Ba3Ag2Zn4 (C2/m)

The starting structure is a calculated one from the Alexandria database (agm003332772).

Method
Structure relaxed by r2SCAN in the program VASP. Relaxed separately: PBEsol (VASP) and the machine-learned potential PET-OMAD-S.

Computing times, on virtual CPUs of a shared Intel Xeon server
Method | k-points | One run
r2SCAN (VASP) | 7×7×4 | not given
r2SCAN (GPAW) | 7×7×4 | 17 min on 8 CPUs
PBEsol (VASP) | 7×7×4 | not given
PET-OMAD-S | n/a | under 1 s on 1 CPU
One run is the wall time to compute the 9-atom cell from scratch, at fixed geometry with those k-points, plus any analysis of its bands, orbitals and charges, which differs between methods.

The density of states is a broadened average over interpolated bands, and can be 20% or more from the value at the Fermi level itself.

Structure
data_Ba3Ag2Zn4
_symmetry_space_group_name_H-M 'C2/m'
_symmetry_Int_Tables_number 12
_cell_length_a 12.166
_cell_length_b 4.68
_cell_length_c 9.286
_cell_angle_alpha 90
_cell_angle_beta 102.53
_cell_angle_gamma 90
loop_
_atom_site_label
_atom_site_fract_x
_atom_site_fract_y
_atom_site_fract_z
Zn1 0.0523 0 0.3894
Zn2 0.7254 0 0.0523
Ag1 0.611 0 0.2758
Ba1 0 0 0
Ba2 0.3317 0 0.3337

Properties
Property | r2SCAN | PBEsol | PET-OMAD-S
Formation energy (eV/atom) | −0.235 | −0.202 | −0.186
Volume per atom (Å³) | 28.67 | 27.18 | 27.52
Bulk modulus (GPa) | n/a | n/a | 34
Density of states at E_F (states/eV per atom) | 0.65 | 0.61 | n/a

It has no band gap in r2SCAN.

Stability
At 0 K, PET-OMAD-S finds no imaginary vibration in a supercell of 36 atoms.